Crystal record: BeZnSn2N4 (I-4)

BeZnSn2N4 was modelled from BeZnGe2N4 (I-4) by replacing Ge by Sn.

How was it computed?
r2SCAN: meta-GGA DFT (VASP), gave the structure
HSE06: hybrid DFT (VASP), at the r2SCAN geometry

Computing times, on virtual CPUs of a shared Intel Xeon server
Method | k-points | One run
r2SCAN (VASP) | 8×8×8 | not given
rSCAN (GPAW) | 8×8×8 | 14 min on 6 CPUs
HSE06 (VASP) | 5×5×5 | not given
M06-SX (VASP) | 5×5×5 | not given
One run is the wall time to compute the 8-atom cell from scratch, at fixed geometry with those k-points, plus any analysis of its bands, orbitals and charges, which differs between methods.

A mobility here is the drift mobility that phonons alone allow, with no impurities, defects or alloy disorder; a Hall mobility can be 0.6 to 2 times that. It is from the Boltzmann equation at the r2SCAN geometry, with bands fitted to a separate HSE06 run and spin–orbit coupling added. The phonons and couplings are PBEsol's, as the program for them takes no meta-GGA. The phonons are adjusted to match the speeds of sound and zone-centre vibrations of r2SCAN (VASP), and PBEsol's permittivity is lowered by a rule tuned to measured ones. In tests with r2SCAN the mobility was 0.7 to 1.2 times the highest measured one for the purest crystals (Si, Ge, GaAs and InP). Across 33 crystals this ratio was typically 1.3, as it was with PBEsol, and between 0.8 and 5 in four cases out of five. A change of under about 10% can be numerical.

Where are the atoms?
data_BeZnSn2N4
_symmetry_space_group_name_H-M 'I-4'
_symmetry_Int_Tables_number 82
_cell_length_a 4.576
_cell_length_b 4.576
_cell_length_c 9.345
_cell_angle_alpha 90
_cell_angle_beta 90
_cell_angle_gamma 90
loop_
_atom_site_label
_atom_site_fract_x
_atom_site_fract_y
_atom_site_fract_z
Be1 0.5 0 0.25
N1 0.273 0.2224 0.1347
Zn1 0 0 0
Sn1 0 0 0.5
Sn2 0 0.5 0.25

What does the calculation predict?
Property | r2SCAN | HSE06
Band gap (eV) | 0.96 | 1.71
Formation energy (eV/atom) | −0.276 | n/a
Volume per atom (Å³) | 12.23 | n/a
Electron mobility at 300 K (mean over directions), in cm²/(V s) | 1406 | n/a

In r2SCAN the gap is direct; the valence edge is mainly N p; the conduction edge is mainly N s, Sn s and N p. optPBE-vdW typically makes a semiconductor's gap 1.0 eV too narrow. OptPBE-vdW in the program VASP disagrees on the band gap, giving 0.52 eV.

What is known of its stability?
At 0 K, PBEsol in the program VASP finds no imaginary vibration at the zone centre.